Relaxed structures: Mn3WO6

In Mn3WO6, every W atom was replaced by Mo or Te. Each began in the structure of Mn3WO6, and the atoms and the lattice relaxed within its symmetry.

Mn3WO6 (R-3), spin-polarized, not the ground state, relaxed in PBEsol (GPAW):
{"group": "R-3", "cell": {"a": 8.83, "c": 10.352}, "sites": [["Mn", "18f", 0.0389, 0.7697, 0.2103], ["O", "18f", 0.0145, 0.8326, 0.887], ["O", "18f", 0.0233, 0.8286, 0.3984], ["W", "3a", 0, 0, 0], ["W", "3b", 0, 0, 0.5]]}

Mn3WO6 (R-3), spin-polarized, not the ground state, relaxed in optB88-vdW+U (VASP):
{"group": "R-3", "cell": {"a": 8.957, "c": 10.538}, "sites": [["Mn", "18f", 0.0396, 0.7707, 0.2095], ["O", "18f", 0.0195, 0.8371, 0.8893], ["O", "18f", 0.0246, 0.8317, 0.3992], ["W", "3a", 0, 0, 0], ["W", "3b", 0, 0, 0.5]]}

Mn3MoO6 (R-3), spin-polarized, relaxed in PBEsol (GPAW):
{"group": "R-3", "cell": {"a": 8.765, "c": 9.618}, "sites": [["Mn", "18f", 0.035, 0.7628, 0.1959], ["Mo", "3a", 0, 0, 0], ["Mo", "3b", 0, 0, 0.5], ["O", "18f", 0.0024, 0.1924, 0.6095], ["O", "18f", 0.0066, 0.823, 0.8702]]}

Mn3MoO6 (R-3), spin-polarized, relaxed in optB88-vdW+U (VASP):
{"group": "R-3", "cell": {"a": 8.938, "c": 10.504}, "sites": [["Mn", "18f", 0.0397, 0.7709, 0.2094], ["Mo", "3a", 0, 0, 0], ["Mo", "3b", 0, 0, 0.5], ["O", "18f", 0.0192, 0.8368, 0.8885], ["O", "18f", 0.0239, 0.8302, 0.3993]]}

Mn3MoO6 (R-3), spin-polarized, relaxed in r2SCAN+rVV10 (VASP):
{"group": "R-3", "cell": {"a": 8.793, "c": 10.236}, "sites": [["Mn", "18f", 0.0393, 0.7697, 0.2086], ["Mo", "3a", 0, 0, 0], ["Mo", "3b", 0, 0, 0.5], ["O", "18f", 0.0159, 0.8333, 0.8851], ["O", "18f", 0.0199, 0.8248, 0.3983]]}

Mn3TeO6 (R-3), spin-polarized, relaxed in r2SCAN (VASP):
{"group": "R-3", "cell": {"a": 8.863, "c": 10.671}, "sites": [["Mn", "18f", 0.038, 0.7732, 0.2132], ["O", "18f", 0.0263, 0.8429, 0.8885], ["O", "18f", 0.0318, 0.8339, 0.4027], ["Te", "3a", 0, 0, 0], ["Te", "3b", 0, 0, 0.5]]}

Mn3TeO6 (R-3), spin-polarized, relaxed in r2SCAN+rVV10 (VASP):
{"group": "R-3", "cell": {"a": 8.825, "c": 10.636}, "sites": [["Mn", "18f", 0.0385, 0.774, 0.213], ["O", "18f", 0.0262, 0.8424, 0.8883], ["O", "18f", 0.0296, 0.8318, 0.4026], ["Te", "3a", 0, 0, 0], ["Te", "3b", 0, 0, 0.5]]}
